Computed properties of Ga2B4N3As3 (Amm2)

The starting structure is that of BN (P6_3/mmc), with 1/3 of the B replaced by Ga and 1/2 of the N replaced by As in one ordered arrangement.

The geometry is from r2SCAN+D3(BJ) (our DFT code, 500 eV cutoff) under symmetry constraints. Single-point runs followed with the hybrid HSE06+D3(BJ) (our DFT code). Values from rVV10 (our DFT code) follow a separate relaxation.

Computing times, on virtual CPUs of a shared AMD EPYC server
Method | k-points | One run
r2SCAN+D3(BJ) (our DFT code) | 10×10×5 | 3.9 min on 1 CPU
r2SCAN+D3(BJ) (VASP) | 10×10×5 | not given
rVV10 (our DFT code) | 10×10×5 | 2.1 min on 1 CPU
r2SCAN (our DFT code) | 10×10×5 | 2.4 min on 1 CPU
TASK (VASP) | 10×10×5 | not given
HSE06+D3(BJ) (our DFT code) | 10×10×5 | 88 s on 12 CPUs
DD-PBE0+SOC (our DFT code) | 6×6×3 | 3.6 min on 8 CPUs
HSE06+D3(BJ) (VASP) | 6×6×3 | not given
One run is the wall time to compute the 12-atom cell from scratch, at fixed geometry with those k-points, plus any analysis of its bands, orbitals and charges, which differs between methods. One run of DD-PBE0+SOC (our DFT code) leaves out the run for its permittivity.

A machine-learned potential finds that this structure, once disturbed, distorts and gains at least 205 meV per atom.

Property | Method and value
Band gap (eV) | r2SCAN+D3(BJ) gives 0.71, HSE06+D3(BJ) gives 0.97, rVV10 gives 0.42
Formation energy (eV/atom) | r2SCAN+D3(BJ) gives 0.047, rVV10 gives 0.123
Volume per atom (Å³) | r2SCAN+D3(BJ) gives 15.02, rVV10 gives 15.72
Harmonic-mean electron mass (m_e) | r2SCAN+D3(BJ) gives 0.464, HSE06+D3(BJ) gives 0.457

In r2SCAN+D3(BJ) the gap is indirect; the valence edge is mainly As p; the conduction edge is mainly B p.

In r2SCAN+D3(BJ) it is unstable against its elements.

The crystal is orthorhombic, Amm2 (No. 38), with a = 6.843 Å, b = 3.179 Å, c = 16.574 Å. Its sites are B 2b (1/2, 0, 0.9732), 2a (0, 0, 0.0263), 2b (1/2, 0, 0.5998), 2b (1/2, 0, 0.2861); N 2b (1/2, 0, 0.0602), 2a (0, 0, 0.2797), 2a (0, 0, 0.9423); Ga 2a (0, 0, 0.7273), 2a (0, 0, 0.3882); As 2a (0, 0, 0.5904), 2b (1/2, 0, 0.7215), 2b (1/2, 0, 0.4053).